Relaxed structures: TaNiP

One point defect at a time was put into TaNiP: Ta vacancy; B interstitial. The perfect cell has 24 atoms. Its lattice was held, and the atoms relaxed.

TaNiP (Pnma), relaxed in r2SCAN+SOC:
{"group": "Pnma", "cell": {"a": 6.081, "b": 3.559, "c": 7.06}, "sites": [["Ni", "4c", 0.1513, 0.75, 0.5698], ["P", "4c", 0.216, 0.25, 0.3778], ["Ta", "4c", 0.0212, 0.75, 0.1658]]}

A neutral Ta vacancy in TaNiP (Pnma), 24-atom cell, relaxed in r2SCAN:
23
Lattice="-6.0824 3.5599 0 6.0824 3.5599 0 0 3.5599 -7.0609" pbc="T T T"
Ni -2.116 8.01 -6.573
Ni 3.946 8.01 -6.648
P 1.725 4.45 -6.151
P 1.712 8.01 -6.215
Ta -0.155 6.232 -5.877
Ta -0.155 9.788 -5.877
Ta -3.199 6.189 -4.724
Ta 2.883 6.271 -4.724
P -1.325 4.45 -4.408
P -1.419 8.01 -4.325
Ni 0.835 8.01 -3.978
Ni 0.91 4.45 -3.944
Ni -0.895 2.674 -3.053
Ni -0.895 6.225 -3.053
P 1.399 2.694 -2.656
P 1.399 6.206 -2.656
Ta -2.894 4.45 -2.353
Ta 0.186 0.89 -1.155
Ta 0.111 4.45 -1.166
P -1.713 2.642 -0.927
P -1.713 6.258 -0.927
Ni -3.94 2.67 -0.495
Ni 2.143 2.67 -0.495

A neutral Ta vacancy in TaNiP (Pnma), 24-atom cell, relaxed in PBEsol:
23
Lattice="-6.0494 3.5537 0 6.0494 3.5537 0 0 3.5537 -7.0331" pbc="T T T"
Ni -2.109 7.996 -6.56
Ni 3.927 7.996 -6.618
P 1.694 7.996 -6.184
P 1.704 4.442 -6.131
Ta -0.159 6.225 -5.847
Ta -0.159 9.767 -5.847
Ta -3.18 6.186 -4.711
Ta 2.869 6.252 -4.711
P -1.329 4.442 -4.387
P -1.412 7.996 -4.307
Ni 0.841 7.996 -3.961
Ni 0.899 4.442 -3.928
Ni -0.884 2.668 -3.046
Ni -0.884 6.217 -3.046
P 1.403 2.694 -2.644
P 1.403 6.19 -2.644
Ta -2.876 4.442 -2.332
Ta 0.187 0.888 -1.163
Ta 0.109 4.442 -1.168
P -1.702 2.632 -0.925
P -1.702 6.252 -0.925
Ni -3.92 2.662 -0.485
Ni 2.13 2.668 -0.485

A neutral B interstitial in TaNiP (Pnma), 24-atom cell, relaxed in r2SCAN:
25
Lattice="-6.0824 3.5599 0 6.0824 3.5599 0 0 3.5599 -7.0609" pbc="T T T"
Ni -2.142 8.01 -6.671
Ni 3.976 8.01 -6.459
P 1.63 4.45 -6.254
P 1.731 8.01 -6.218
Ta -0.138 6.279 -5.873
Ta -0.138 9.741 -5.873
Ta 2.896 5.947 -4.709
Ta -3.187 6.513 -4.709
B -3.203 4.45 -4.646
P -1.269 4.45 -4.363
P -1.228 8.01 -4.325
Ni 0.962 8.01 -3.992
Ni 0.861 4.45 -3.94
Ni -0.908 2.685 -3.026
Ni -0.908 6.215 -3.026
P 1.323 2.693 -2.606
P 1.323 6.207 -2.606
Ta -2.914 4.45 -2.38
Ta 3.193 4.45 -2.276
Ta 0.094 0.89 -1.187
Ta 0.121 4.45 -1.168
P -1.727 2.665 -0.837
P -1.727 6.235 -0.837
Ni -3.969 2.664 -0.468
Ni 2.113 2.676 -0.468

A neutral B interstitial in TaNiP (Pnma), 24-atom cell, relaxed in PBEsol:
25
Lattice="-6.0494 3.5537 0 6.0494 3.5537 0 0 3.5537 -7.0331" pbc="T T T"
Ni -2.13 7.996 -6.648
Ni 3.949 7.996 -6.44
P 1.613 4.442 -6.227
P 1.71 7.996 -6.202
Ta -0.14 6.265 -5.84
Ta -0.14 9.726 -5.84
Ta 2.882 5.937 -4.696
Ta -3.167 6.501 -4.696
B -3.197 4.442 -4.625
P -1.267 4.442 -4.346
P -1.227 7.996 -4.307
Ni 0.953 7.996 -3.966
Ni 0.86 4.442 -3.922
Ni -0.902 2.68 -3.019
Ni -0.902 6.204 -3.019
P 1.324 2.689 -2.596
P 1.324 6.195 -2.596
Ta -2.896 4.442 -2.365
Ta 3.177 4.442 -2.26
Ta 0.097 0.888 -1.189
Ta 0.122 4.442 -1.174
P -1.71 2.659 -0.833
P -1.71 6.226 -0.833
Ni -3.946 2.663 -0.462
Ni 2.103 2.667 -0.462

A neutral B interstitial in TaNiP (Pnma), 24-atom cell, relaxed in r2SCAN+SOC:
25
Lattice="-6.0805 3.5592 0 6.0805 3.5592 0 0 3.5592 -7.06" pbc="T T T"
Ni -2.139 8.008 -6.667
Ni 3.975 8.008 -6.459
P 1.633 4.449 -6.254
P 1.73 8.008 -6.218
Ta -0.138 6.275 -5.873
Ta -0.138 9.741 -5.873
Ta 2.894 5.946 -4.706
Ta -3.187 6.512 -4.706
B -3.202 4.449 -4.649
P -1.269 4.449 -4.362
P -1.227 8.008 -4.325
Ni 0.961 8.008 -3.992
Ni 0.861 4.449 -3.939
Ni -0.909 2.684 -3.024
Ni -0.909 6.214 -3.024
P 1.322 2.693 -2.605
P 1.322 6.205 -2.605
Ta -2.913 4.449 -2.382
Ta 3.193 4.449 -2.275
Ta 0.095 0.89 -1.185
Ta 0.122 4.449 -1.167
P -1.727 2.665 -0.837
P -1.727 6.232 -0.837
Ni -3.968 2.664 -0.469
Ni 2.113 2.675 -0.469
